Relaxed structures: TiIrO4

Films of TiIrO4 with (110) faces were cut to different thicknesses. Each has the bulk's composition, and bare surfaces. Indices refer to the conventional cell of the ordered crystal (I41md). On the tetragonal axes of the simpler crystal in which Ti and Ir aren't told apart, (110) is of the type {100}. The in-plane lattice was held at the bulk's, and all atoms relaxed.

The (110) surface of TiIrO4 (I41md), 4.6 Å film, relaxed in r2SCAN:
12
Lattice="5.4941 0.0597 0 -2.2689 5.004 0 0 0 17.1899" pbc="T T F"
O -1.689 4.667 6.441
O 2.331 2.1 6.517
Ti 2.713 3.631 7.4
Ir 0.86 1.257 7.53
O 4.611 0.641 8.201
O 0.994 3.124 8.35
O 3.741 3.154 8.84
O 1.864 0.611 8.989
Ir 3.607 1.287 9.66
Ti -0.034 3.601 9.79
O -0.416 2.07 10.673
O 1.058 4.697 10.749

The (110) surface of TiIrO4 (I41md), 4.6 Å film, relaxed in PBEsol:
12
Lattice="5.4844 -0.0002 0 -2.3191 4.9699 0 0 0 17.1899" pbc="T T F"
O -1.736 4.642 6.402
O 2.32 2.03 6.522
Ti 2.675 3.562 7.4
Ir 0.846 1.219 7.534
O 4.578 0.604 8.159
O 0.956 3.077 8.345
O 3.698 3.076 8.845
O 1.836 0.604 9.031
Ir 3.588 1.219 9.656
Ti -0.067 3.562 9.79
O -0.423 2.03 10.668
O 1.006 4.642 10.788

The (110) surface of TiIrO4 (I41md), 6.9 Å film, relaxed in r2SCAN:
18
Lattice="5.4941 0.0597 0 -2.2689 5.004 0 0 0 19.5028" pbc="T T F"
O 2.187 2.194 6.469
O -1.761 4.662 6.502
Ti 2.594 3.676 7.432
Ir 0.769 1.337 7.501
O 4.646 0.629 8.313
O 0.867 3.199 8.355
O 1.926 0.585 8.799
O 3.655 3.089 8.862
Ir 3.565 1.315 9.751
Ti -0.246 3.897 9.751
O -0.359 2.087 10.64
O 1.328 4.524 10.704
O -1.35 4.611 11.148
O 2.487 2.004 11.19
Ir 2.499 3.794 12.001
Ti 0.622 1.373 12.071
O 4.945 0.437 13.034
O 1.088 2.848 13.001

The (110) surface of TiIrO4 (I41md), 6.9 Å film, relaxed in PBEsol:
18
Lattice="5.4844 -0.0002 0 -2.3191 4.9699 0 0 0 19.5028" pbc="T T F"
O 2.14 2.16 6.442
O -1.851 4.677 6.444
Ti 2.546 3.614 7.437
Ir 0.739 1.317 7.499
O 4.597 0.563 8.288
O 0.807 3.16 8.332
O 1.883 0.581 8.802
O 3.605 3.017 8.861
Ir 3.538 1.249 9.751
Ti -0.272 3.879 9.751
O -0.373 2.058 10.642
O 1.313 4.437 10.701
O 2.469 1.919 11.215
O -1.379 4.553 11.171
Ir 2.464 3.712 12.004
Ti 0.616 1.35 12.066
O 4.955 0.368 13.061
O 1.119 2.785 13.059

The (110) surface of TiIrO4 (I41md), 9.3 Å film, relaxed in r2SCAN:
24
Lattice="5.4941 0.0597 0 -2.2689 5.004 0 0 0 21.8157" pbc="T T F"
O 2.076 2.215 6.411
O -1.768 4.666 6.442
Ti 2.628 3.679 7.391
Ir 0.837 1.268 7.557
O 4.691 0.61 8.307
O 0.998 3.115 8.455
O 2.071 0.518 8.743
O 3.762 3.097 8.737
Ir 3.577 1.36 9.713
Ti -0.143 3.643 9.804
O -0.308 2.05 10.706
O 1.221 4.62 10.723
O 2.356 2.118 11.093
O -1.442 4.552 11.11
Ti 0.991 1.141 12.012
Ir 2.442 3.862 12.103
O 4.897 0.595 13.078
O 0.936 3.02 13.073
O 2.133 0.613 13.361
O 3.557 3.112 13.509
Ir -0.297 3.77 14.259
Ti 3.762 1.177 14.425
O -0.633 2.164 15.374
O 0.941 4.717 15.404

The (110) surface of TiIrO4 (I41md), 9.3 Å film, relaxed in PBEsol:
24
Lattice="5.4844 -0.0002 0 -2.3191 4.9699 0 0 0 21.8157" pbc="T T F"
O 2.092 2.149 6.393
O -1.846 4.671 6.396
Ti 2.593 3.586 7.399
Ir 0.802 1.258 7.525
O 4.664 0.51 8.298
O 0.923 3.099 8.394
O 3.713 2.978 8.749
O 1.983 0.501 8.776
Ir 3.59 1.255 9.707
Ti -0.182 3.725 9.776
O -0.304 2.039 10.641
O 1.249 4.497 10.744
O 2.409 2.012 11.072
O -1.464 4.524 11.175
Ti 0.978 1.24 12.04
Ir 2.43 3.74 12.109
O 0.824 2.986 13.04
O 4.872 0.493 13.067
O 2.082 0.614 13.422
O 3.504 2.995 13.518
Ir -0.357 3.743 14.291
Ti 3.753 1.101 14.417
O -0.687 2.186 15.419
O 0.933 4.634 15.423
